Relaxed structures: Ta2Mo3CrC6

In Ta2Mo3CrC6, one C atom in 24 (site 1 of 6) was replaced by B or Si. All runs used one cell of 48 atoms, in which the atoms and the lattice relaxed.

Ta2Mo3CrC6 (P3m1), relaxed in HSE06:
{"group": "P3m1", "cell": {"a": 2.91, "c": 16.691}, "sites": [["C", "1b", "1/3", "2/3", 0.0878], ["C", "1b", "1/3", "2/3", 0.2662], ["C", "1b", "1/3", "2/3", 0.4115], ["C", "1b", "1/3", "2/3", 0.5788], ["C", "1b", "1/3", "2/3", 0.7454], ["C", "1b", "1/3", "2/3", 0.9105], ["Cr", "1a", 0, 0, 0.3364], ["Mo", "1a", 0, 0, 0.495], ["Mo", "1a", 0, 0, 0.6626], ["Mo", "1a", 0, 0, 0.8303], ["Ta", "1a", 0, 0, 0.0014], ["Ta", "1a", 0, 0, 0.174]]}

Ta2Mo3CrC6 (P3m1), relaxed in HISS:
{"group": "P3m1", "cell": {"a": 2.9, "c": 16.609}, "sites": [["C", "1b", "1/3", "2/3", 0.0895], ["C", "1b", "1/3", "2/3", 0.2547], ["C", "1b", "1/3", "2/3", 0.4213], ["C", "1b", "1/3", "2/3", 0.5888], ["C", "1b", "1/3", "2/3", 0.7331], ["C", "1b", "1/3", "2/3", 0.9121], ["Cr", "1a", 0, 0, 0.6637], ["Mo", "1a", 0, 0, 0.1697], ["Mo", "1a", 0, 0, 0.3375], ["Mo", "1a", 0, 0, 0.5053], ["Ta", "1a", 0, 0, 0.8259], ["Ta", "1a", 0, 0, 0.9985]]}

B substituting for C (site 1 of 6) in Ta2Mo3CrC6 (P3m1), 1 in 24, relaxed in r2SCAN:
{"group": "P3m1", "cell": {"a": 5.866, "c": 16.808}, "sites": [["B", "1a", 0, 0, 0.91], ["C", "1a", 0, 0, 0.0888], ["C", "1a", 0, 0, 0.2652], ["C", "1a", 0, 0, 0.4118], ["C", "1a", 0, 0, 0.5785], ["C", "1a", 0, 0, 0.746], ["C", "3d", 0, 0.5, 0.4118], ["C", "3d", 0.0001, 0.5001, 0.2652], ["C", "3d", 0.0006, 0.5003, 0.0885], ["C", "3d", 0.0014, 0.5007, 0.7443], ["C", "3d", 0.5003, 0.0006, 0.5786], ["C", "3d", 0.5004, 0.0007, 0.9112], ["Cr", "1b", "1/3", "2/3", 0.3362], ["Cr", "3d", 0.3333, 0.1666, 0.3361], ["Mo", "1b", "1/3", "2/3", 0.4949], ["Mo", "1b", "1/3", "2/3", 0.6624], ["Mo", "1b", "1/3", "2/3", 0.8305], ["Mo", "3d", 0.3326, 0.1663, 0.6625], ["Mo", "3d", 0.3334, 0.1667, 0.4949], ["Mo", "3d", 0.337, 0.1685, 0.8299], ["Ta", "1b", "1/3", "2/3", 0.001], ["Ta", "1b", "1/3", "2/3", 0.1744], ["Ta", "3d", 0.3326, 0.1663, 0.1742], ["Ta", "3d", 0.3352, 0.1676, 0.0029]]}

B substituting for C (site 1 of 6) in Ta2Mo3CrC6 (P3m1), 1 in 24, relaxed in PBEsol:
{"group": "P3m1", "cell": {"a": 5.823, "c": 16.761}, "sites": [["B", "1a", 0, 0, 0.9102], ["C", "1a", 0, 0, 0.0887], ["C", "1a", 0, 0, 0.2652], ["C", "1a", 0, 0, 0.4118], ["C", "1a", 0, 0, 0.5786], ["C", "1a", 0, 0, 0.746], ["C", "3d", 0, 0.5, 0.4118], ["C", "3d", 0.0001, 0.5, 0.2652], ["C", "3d", 0.0007, 0.5004, 0.0885], ["C", "3d", 0.0011, 0.5005, 0.7444], ["C", "3d", 0.5003, 0.0006, 0.5787], ["C", "3d", 0.5003, 0.0007, 0.911], ["Cr", "1b", "1/3", "2/3", 0.3365], ["Cr", "3d", 0.3331, 0.1666, 0.3364], ["Mo", "1b", "1/3", "2/3", 0.4949], ["Mo", "1b", "1/3", "2/3", 0.6622], ["Mo", "1b", "1/3", "2/3", 0.8302], ["Mo", "3d", 0.3326, 0.1663, 0.6624], ["Mo", "3d", 0.3334, 0.1667, 0.495], ["Mo", "3d", 0.3371, 0.1685, 0.8295], ["Ta", "1b", "1/3", "2/3", 0.001], ["Ta", "1b", "1/3", "2/3", 0.1746], ["Ta", "3d", 0.3328, 0.1664, 0.1744], ["Ta", "3d", 0.3354, 0.1677, 0.0029]]}

B substituting for C (site 1 of 6) in Ta2Mo3CrC6 (P3m1), 1 in 24, relaxed in HSE06:
{"group": "P3m1", "cell": {"a": 5.829, "c": 16.713}, "sites": [["B", "1a", 0, 0, 0.9091], ["C", "1a", 0, 0, 0.089], ["C", "1a", 0, 0, 0.2666], ["C", "1a", 0, 0, 0.4114], ["C", "1a", 0, 0, 0.5784], ["C", "1a", 0, 0, 0.7458], ["C", "3d", 0.0001, 0.5001, 0.2664], ["C", "3d", 0.0005, 0.5003, 0.0886], ["C", "3d", 0.0018, 0.5009, 0.744], ["C", "3d", 0.5, 0.0001, 0.4115], ["C", "3d", 0.5005, 0.0009, 0.9106], ["C", "3d", 0.5005, 0.001, 0.5785], ["Cr", "1b", "1/3", "2/3", 0.3366], ["Cr", "3d", 0.3336, 0.1668, 0.3365], ["Mo", "1b", "1/3", "2/3", 0.4949], ["Mo", "1b", "1/3", "2/3", 0.6622], ["Mo", "1b", "1/3", "2/3", 0.83], ["Mo", "3d", 0.3326, 0.1663, 0.6623], ["Mo", "3d", 0.3334, 0.1667, 0.4949], ["Mo", "3d", 0.3373, 0.1687, 0.8296], ["Ta", "1b", "1/3", "2/3", 0.0007], ["Ta", "1b", "1/3", "2/3", 0.1747], ["Ta", "3d", 0.3323, 0.1662, 0.1744], ["Ta", "3d", 0.3352, 0.1676, 0.0027]]}

B substituting for C (site 1 of 6) in Ta2Mo3CrC6 (P3m1), 1 in 24, relaxed in HISS:
{"group": "P3m1", "cell": {"a": 5.81, "c": 16.632}, "sites": [["B", "1a", 0, 0, 0.9087], ["C", "1a", 0, 0, 0.0893], ["C", "1a", 0, 0, 0.2673], ["C", "1a", 0, 0, 0.4111], ["C", "1a", 0, 0, 0.5782], ["C", "1a", 0, 0, 0.7456], ["C", "3d", 0.0001, 0.5001, 0.2671], ["C", "3d", 0.0004, 0.5002, 0.0888], ["C", "3d", 0.0021, 0.501, 0.7438], ["C", "3d", 0.5, 0.0001, 0.4112], ["C", "3d", 0.5005, 0.0009, 0.5782], ["C", "3d", 0.5006, 0.0012, 0.9106], ["Cr", "1b", "1/3", "2/3", 0.3365], ["Cr", "3d", 0.3337, 0.1669, 0.3364], ["Mo", "1b", "1/3", "2/3", 0.4946], ["Mo", "1b", "1/3", "2/3", 0.6622], ["Mo", "1b", "1/3", "2/3", 0.8301], ["Mo", "3d", 0.3326, 0.1663, 0.6623], ["Mo", "3d", 0.3334, 0.1667, 0.4947], ["Mo", "3d", 0.3374, 0.1687, 0.8298], ["Ta", "1b", "1/3", "2/3", 0.0008], ["Ta", "1b", "1/3", "2/3", 0.1748], ["Ta", "3d", 0.3319, 0.1659, 0.1745], ["Ta", "3d", 0.3351, 0.1675, 0.0027]]}

Si substituting for C (site 1 of 6) in Ta2Mo3CrC6 (P3m1), 1 in 24, relaxed in r2SCAN:
{"group": "P3m1", "cell": {"a": 5.888, "c": 16.959}, "sites": [["C", "1a", 0, 0, 0.0919], ["C", "1a", 0, 0, 0.267], ["C", "1a", 0, 0, 0.4121], ["C", "1a", 0, 0, 0.577], ["C", "1a", 0, 0, 0.7437], ["C", "3d", 0.0002, 0.5001, 0.4121], ["C", "3d", 0.0009, 0.5005, 0.2667], ["C", "3d", 0.0027, 0.5013, 0.0914], ["C", "3d", 0.0032, 0.5016, 0.7411], ["C", "3d", 0.5001, 0.0002, 0.5773], ["C", "3d", 0.5002, 0.0004, 0.9101], ["Cr", "1b", "1/3", "2/3", 0.3368], ["Cr", "3d", 0.3333, 0.1666, 0.3371], ["Mo", "1b", "1/3", "2/3", 0.4941], ["Mo", "1b", "1/3", "2/3", 0.6601], ["Mo", "1b", "1/3", "2/3", 0.8291], ["Mo", "3d", 0.3314, 0.1657, 0.6599], ["Mo", "3d", 0.3336, 0.1668, 0.4941], ["Mo", "3d", 0.3508, 0.1754, 0.8246], ["Si", "1a", 0, 0, 0.9099], ["Ta", "1b", "1/3", "2/3", 0.0004], ["Ta", "1b", "1/3", "2/3", 0.1758], ["Ta", "3d", 0.3317, 0.1659, 0.1773], ["Ta", "3d", 0.3445, 0.1723, 0.009]]}

Si substituting for C (site 1 of 6) in Ta2Mo3CrC6 (P3m1), 1 in 24, relaxed in PBEsol:
{"group": "P3m1", "cell": {"a": 5.844, "c": 16.912}, "sites": [["C", "1a", 0, 0, 0.0918], ["C", "1a", 0, 0, 0.267], ["C", "1a", 0, 0, 0.4121], ["C", "1a", 0, 0, 0.577], ["C", "1a", 0, 0, 0.7438], ["C", "3d", 0.0003, 0.5001, 0.4121], ["C", "3d", 0.0008, 0.5004, 0.2668], ["C", "3d", 0.003, 0.5015, 0.0915], ["C", "3d", 0.0034, 0.5017, 0.741], ["C", "3d", 0.5002, 0.0003, 0.5773], ["C", "3d", 0.5004, 0.0008, 0.9101], ["Cr", "1b", "1/3", "2/3", 0.3372], ["Cr", "3d", 0.3332, 0.1666, 0.3374], ["Mo", "1b", "1/3", "2/3", 0.4941], ["Mo", "1b", "1/3", "2/3", 0.6599], ["Mo", "1b", "1/3", "2/3", 0.8288], ["Mo", "3d", 0.3315, 0.1658, 0.6597], ["Mo", "3d", 0.3336, 0.1668, 0.4942], ["Mo", "3d", 0.3506, 0.1753, 0.824], ["Si", "1a", 0, 0, 0.91], ["Ta", "1b", "1/3", "2/3", 0.0005], ["Ta", "1b", "1/3", "2/3", 0.1763], ["Ta", "3d", 0.3322, 0.1661, 0.1775], ["Ta", "3d", 0.3444, 0.1722, 0.009]]}

Si substituting for C (site 1 of 6) in Ta2Mo3CrC6 (P3m1), 1 in 24, relaxed in HSE06:
{"group": "P3m1", "cell": {"a": 5.849, "c": 16.875}, "sites": [["C", "1a", 0, 0, 0.0923], ["C", "1a", 0, 0, 0.2683], ["C", "1a", 0, 0, 0.412], ["C", "1a", 0, 0, 0.5769], ["C", "1a", 0, 0, 0.7434], ["C", "3d", 0.0002, 0.5001, 0.4119], ["C", "3d", 0.0011, 0.5005, 0.268], ["C", "3d", 0.0023, 0.5012, 0.0916], ["C", "3d", 0.0037, 0.5019, 0.7407], ["C", "3d", 0.5001, 0.0002, 0.5772], ["C", "3d", 0.5004, 0.0008, 0.9094], ["Cr", "1b", "1/3", "2/3", 0.3372], ["Cr", "3d", 0.3335, 0.1667, 0.3375], ["Mo", "1b", "1/3", "2/3", 0.494], ["Mo", "1b", "1/3", "2/3", 0.6598], ["Mo", "1b", "1/3", "2/3", 0.8286], ["Mo", "3d", 0.3313, 0.1657, 0.6596], ["Mo", "3d", 0.3336, 0.1668, 0.4941], ["Mo", "3d", 0.3509, 0.1754, 0.8241], ["Si", "1a", 0, 0, 0.909], ["Ta", "1b", "1/3", "2/3", 0.0001], ["Ta", "1b", "1/3", "2/3", 0.1761], ["Ta", "3d", 0.3314, 0.1657, 0.1776], ["Ta", "3d", 0.3443, 0.1722, 0.009]]}

Si substituting for C (site 1 of 6) in Ta2Mo3CrC6 (P3m1), 1 in 24, relaxed in HISS:
{"group": "P3m1", "cell": {"a": 5.83, "c": 16.792}, "sites": [["C", "1a", 0, 0, 0.0925], ["C", "1a", 0, 0, 0.269], ["C", "1a", 0, 0, 0.4116], ["C", "1a", 0, 0, 0.5768], ["C", "1a", 0, 0, 0.7431], ["C", "3d", 0.0001, 0.5001, 0.577], ["C", "3d", 0.0004, 0.5002, 0.4116], ["C", "3d", 0.0014, 0.5007, 0.2687], ["C", "3d", 0.0026, 0.5013, 0.0918], ["C", "3d", 0.004, 0.502, 0.7406], ["C", "3d", 0.5005, 0.001, 0.9094], ["Cr", "1b", "1/3", "2/3", 0.3371], ["Cr", "3d", 0.3335, 0.1667, 0.3374], ["Mo", "1b", "1/3", "2/3", 0.4938], ["Mo", "1b", "1/3", "2/3", 0.6599], ["Mo", "1b", "1/3", "2/3", 0.8287], ["Mo", "3d", 0.3313, 0.1657, 0.6595], ["Mo", "3d", 0.3335, 0.1667, 0.4939], ["Mo", "3d", 0.3508, 0.1754, 0.8243], ["Si", "1a", 0, 0, 0.9087], ["Ta", "1b", "1/3", "2/3", 0.0001], ["Ta", "1b", "1/3", "2/3", 0.176], ["Ta", "3d", 0.3309, 0.1655, 0.1777], ["Ta", "3d", 0.3448, 0.1724, 0.0089]]}
